Relaxed structures: HfTiO4

Films of HfTiO4 with (001) faces were cut to different thicknesses. Each has the bulk's composition, and bare surfaces. Indices refer to the conventional cell of the ordered crystal (C2/m). The in-plane lattice was held at the bulk's, and all atoms relaxed.

HfTiO4 (C2/m), relaxed in PBE (Quantum ESPRESSO):
{"group": "C2/m", "cell": {"a": 12.719, "b": 3.887, "c": 6.804, "beta": 106.86}, "sites": [["Hf", "4i", 0.1053, 0, 0.7155], ["O", "4i", 0.062, 0, 0.3788], ["O", "4i", 0.1295, 0, 0.0234], ["O", "4i", 0.1497, 0.5, 0.7203], ["O", "4i", 0.2325, 0.5, 0.3466], ["Ti", "4i", 0.1916, 0, 0.2892]]}

The (001) surface of HfTiO4 (C2/m), 6.5 Å film, relaxed in PBE (Quantum ESPRESSO):
12
Lattice="6.6498 0.0033 0 -1.1381 3.717 0 0 0 19.2287" pbc="T T F"
O 1.289 0.395 6.342
O 3.867 1.184 7.834
Ti 1.758 0.538 7.882
O 1.625 2.53 8.363
Hf 3.572 3.126 8.387
O 0.047 0.014 8.851
O 3.583 3.13 10.378
Hf 0.058 0.018 10.841
O 2.005 0.614 10.866
Ti 1.872 2.606 11.347
O -0.237 1.96 11.395
O 2.34 2.749 12.886

The (001) surface of HfTiO4 (C2/m), 13.0 Å film, relaxed in PBE (Quantum ESPRESSO):
24
Lattice="6.6498 0.0033 0 -1.1381 3.717 0 0 0 25.745" pbc="T T F"
O 1.368 0.419 6.434
O 3.893 1.192 7.823
Ti 1.766 0.541 7.998
Hf 3.653 3.151 8.337
O 1.672 2.545 8.539
O 0.032 0.01 8.84
O 3.599 3.135 10.364
O 2.077 0.636 10.764
Hf 0.02 0.006 10.954
O -0.053 2.016 11.081
Ti 1.858 2.602 11.086
O 2.173 2.698 12.79
O 5.086 3.59 12.955
O 1.801 0.551 14.664
Ti 5.401 3.686 14.659
Hf 1.727 2.562 14.792
O -0.329 1.932 14.981
O 3.66 3.153 15.381
O 1.715 2.558 16.905
O 0.076 0.023 17.207
Hf 3.607 3.137 17.408
Ti -0.019 2.027 17.747
O 4.504 1.379 17.922
O 0.38 2.149 19.311

The (001) surface of HfTiO4 (C2/m), 19.5 Å film, relaxed in PBE (Quantum ESPRESSO):
36
Lattice="6.6498 0.0033 0 -1.1381 3.717 0 0 0 32.2614" pbc="T T F"
O 1.374 0.421 6.461
O 3.887 1.19 7.837
Ti 1.759 0.538 8.03
Hf 3.656 3.152 8.344
O 1.667 2.543 8.579
O 0.022 0.007 8.85
O 3.592 3.132 10.371
O 2.051 0.628 10.737
Ti 1.828 2.593 11.036
Hf 5.506 3.718 10.986
O -0.081 2.008 11.072
O 2.151 2.691 12.744
O 5.145 3.608 12.998
O 1.843 0.564 14.682
Hf 1.803 2.585 14.743
Ti 5.409 3.689 14.723
O -0.283 1.946 15.107
O 3.671 3.157 15.343
O 1.706 2.555 16.919
O 0.149 0.046 17.155
Ti -0.032 2.023 17.538
Hf 3.574 3.127 17.518
O 4.673 1.431 17.58
O 0.232 2.104 19.264
O 3.227 3.021 19.517
Ti 3.549 3.119 21.225
O 5.459 3.704 21.189
Hf -0.128 1.993 21.276
O 4.465 1.367 21.524
O 1.786 2.579 21.89
O -0.157 1.985 23.411
O 3.71 3.169 23.682
Hf 1.721 2.56 23.918
Ti 4.757 1.456 24.231
O 2.629 0.805 24.424
O 5.142 1.574 25.8
